Relaxed structures: LaSn3

In LaSn3, every Sn atom was replaced by Ga, Ge, Pb or Bi. Each began in the structure of LaSn3, and the atoms and the lattice relaxed within its symmetry.

LaGe3 (Pm-3m), unstable to distortion according to a learned potential, relaxed in LDA (VASP):
{"group": "Pm-3m", "cell": {"a": 4.354}, "sites": [["Ge", "3c", 0, 0.5, 0.5], ["La", "1a", 0, 0, 0]]}

LaGe3 (Pm-3m), unstable to distortion according to a learned potential, relaxed in r2SCAN (VASP):
{"group": "Pm-3m", "cell": {"a": 4.44}, "sites": [["Ge", "3c", 0, 0.5, 0.5], ["La", "1a", 0, 0, 0]]}

LaPb3 (Pm-3m), held on the lattice of LaSn3, relaxed in PBEsol (GPAW):
{"group": "Pm-3m", "cell": {"a": 4.727}, "sites": [["La", "1a", 0, 0, 0], ["Pb", "3c", 0, 0.5, 0.5]]}

LaPb3 (Pm-3m), held on the lattice of LaSn3, relaxed in r2SCAN (VASP):
{"group": "Pm-3m", "cell": {"a": 4.793}, "sites": [["La", "1a", 0, 0, 0], ["Pb", "3c", 0, 0.5, 0.5]]}
